Relaxed structures: Ti5Ru8Al3

One point defect at a time was put into Ti5Ru8Al3: Ru-on-Al antisite (site 1 of 2); Ti vacancy (next to 8 Ru); Ru vacancy (next to 6 Ru and 8 Ti). The perfect cell has 32 atoms. Its lattice was held, and the atoms relaxed.

A neutral Ru-on-Al antisite (site 1 of 2) in Ti5Ru8Al3 (P2/m), 32-atom cell, relaxed in r2SCAN:
{"group": "C2/m", "cell": {"a": 21.813, "b": 6.096, "c": 6.786, "beta": 97.12}, "sites": [["Al", "2d", 0, 0.5, 0.5], ["Al", "4i", 0.0617, 0, 0.1247], ["Al", "4i", 0.0621, 0.5, 0.1252], ["Ru", "2c", 0, 0, 0.5], ["Ru", "8j", 0.0302, 0.2507, 0.813], ["Ru", "8j", 0.0935, 0.2503, 0.4374], ["Ru", "8j", 0.1559, 0.2508, 0.0628], ["Ru", "8j", 0.2182, 0.2503, 0.6865], ["Ti", "4i", 0.1207, 0.5, 0.7514], ["Ti", "4i", 0.1215, 0, 0.754], ["Ti", "4i", 0.1848, 0, 0.3734], ["Ti", "4i", 0.1862, 0.5, 0.3738], ["Ti", "4i", 0.2498, 0, 0.0003]]}

A neutral Ru-on-Al antisite (site 1 of 2) in Ti5Ru8Al3 (P2/m), 32-atom cell, relaxed in PBEsol:
{"group": "C2/m", "cell": {"a": 21.697, "b": 6.07, "c": 6.751, "beta": 97.13}, "sites": [["Al", "2d", 0, 0.5, 0.5], ["Al", "4i", 0.0619, 0, 0.1246], ["Al", "4i", 0.0624, 0.5, 0.1252], ["Ru", "2c", 0, 0, 0.5], ["Ru", "8j", 0.0302, 0.2508, 0.8129], ["Ru", "8j", 0.0937, 0.2503, 0.4372], ["Ru", "8j", 0.1562, 0.2508, 0.0623], ["Ru", "8j", 0.2182, 0.2503, 0.6863], ["Ti", "4i", 0.1209, 0.5, 0.751], ["Ti", "4i", 0.1214, 0, 0.753], ["Ti", "4i", 0.1849, 0, 0.3732], ["Ti", "4i", 0.1865, 0.5, 0.3737], ["Ti", "4i", 0.2497, 0, 0.0001]]}

A neutral Ti vacancy (next to 8 Ru) in Ti5Ru8Al3 (P2/m), 32-atom cell, relaxed in r2SCAN:
{"group": "C2/m", "cell": {"a": 21.813, "b": 6.096, "c": 6.786, "beta": 97.12}, "sites": [["Al", "4i", 0.1861, 0.5, 0.8778], ["Al", "4i", 0.1873, 0, 0.8777], ["Al", "4i", 0.2499, 0, 0.4994], ["Ru", "8j", 0.0319, 0.2479, 0.3119], ["Ru", "8j", 0.0933, 0.2502, 0.9384], ["Ru", "8j", 0.1566, 0.2496, 0.5631], ["Ru", "8j", 0.2206, 0.2495, 0.1867], ["Ti", "2b", 0, 0.5, 0], ["Ti", "4i", 0.063, 0, 0.6347], ["Ti", "4i", 0.0633, 0.5, 0.6207], ["Ti", "4i", 0.1266, 0, 0.2465], ["Ti", "4i", 0.1289, 0.5, 0.2475]]}

A neutral Ti vacancy (next to 8 Ru) in Ti5Ru8Al3 (P2/m), 32-atom cell, relaxed in PBEsol:
{"group": "C2/m", "cell": {"a": 21.697, "b": 6.07, "c": 6.751, "beta": 97.13}, "sites": [["Al", "4i", 0.1858, 0.5, 0.8779], ["Al", "4i", 0.1869, 0, 0.8777], ["Al", "4i", 0.2499, 0, 0.4995], ["Ru", "8j", 0.0317, 0.2475, 0.3114], ["Ru", "8j", 0.0927, 0.2496, 0.9392], ["Ru", "8j", 0.1563, 0.2496, 0.563], ["Ru", "8j", 0.2205, 0.2494, 0.1868], ["Ti", "2b", 0, 0.5, 0], ["Ti", "4i", 0.0628, 0, 0.6343], ["Ti", "4i", 0.0632, 0.5, 0.6215], ["Ti", "4i", 0.1264, 0, 0.2469], ["Ti", "4i", 0.1286, 0.5, 0.2476]]}

A neutral Ru vacancy (next to 6 Ru and 8 Ti) in Ti5Ru8Al3 (P2/m), 32-atom cell, relaxed in r2SCAN:
31
Lattice="0 -6.0963 0 6.786 0 0.0019 -1.3542 -3.0482 10.8222" pbc="T T T"
Ru 2.016 -4.572 0.677
Ru 2.024 -1.524 0.682
Ti 4.062 -6.108 1.402
Ti 4.062 -3.036 1.402
Ru 6.1 -4.572 2.021
Ru 6.096 -1.524 2.026
Ti 1.33 -6.092 2.811
Ti 1.33 -3.052 2.811
Ru 3.401 -4.572 3.366
Ru 3.404 -1.524 3.376
Al 5.439 -6.091 4.07
Al 5.439 -3.053 4.07
Ru 0.675 -4.572 4.765
Ru 0.675 -1.524 4.771
Al 2.726 -6.106 5.406
Al 2.726 -3.039 5.406
Ru 4.76 -7.62 6.072
Ru 4.765 -4.572 6.066
Al -0.013 -6.11 6.764
Al -0.013 -3.035 6.764
Ru 2.038 -7.62 7.446
Ru 2.045 -4.572 7.434
Ti 4.097 -6.084 8.014
Ti 4.097 -3.061 8.014
Ru -0.665 -7.62 8.809
Ru -0.658 -4.572 8.795
Ti 1.385 -6.081 9.427
Ti 1.385 -3.064 9.427
Ru 3.395 -7.62 10.143
Ti 5.412 -6.08 10.816
Ti 5.412 -3.065 10.816

A neutral Ru vacancy (next to 6 Ru and 8 Ti) in Ti5Ru8Al3 (P2/m), 32-atom cell, relaxed in PBEsol:
31
Lattice="0 -6.0697 0 6.7506 0 0.001 -1.3485 -3.0348 10.7643" pbc="T T T"
Ru 2.006 -4.552 0.67
Ru 2.011 -1.517 0.679
Ti 4.04 -6.083 1.386
Ti 4.04 -3.022 1.386
Ru 6.071 -4.552 2.002
Ru 6.067 -1.517 2.009
Ti 1.323 -6.066 2.792
Ti 1.323 -3.039 2.792
Ru 3.383 -4.552 3.339
Ru 3.385 -1.517 3.351
Al 5.411 -6.064 4.044
Al 5.411 -3.04 4.044
Ru 0.673 -4.552 4.738
Ru 0.672 -1.517 4.744
Al 2.711 -6.078 5.377
Al 2.711 -3.026 5.377
Ru 4.733 -7.587 6.042
Ru 4.738 -4.552 6.036
Al -0.013 -6.082 6.731
Al -0.013 -3.022 6.731
Ru 2.028 -7.587 7.414
Ru 2.033 -4.552 7.4
Ti 4.074 -6.057 7.978
Ti 4.074 -3.047 7.978
Ru -0.666 -7.587 8.769
Ru -0.657 -4.552 8.753
Ti 1.378 -6.053 9.381
Ti 1.378 -3.052 9.381
Ru 3.375 -7.587 10.088
Ti 5.379 -6.052 10.756
Ti 5.379 -3.053 10.756
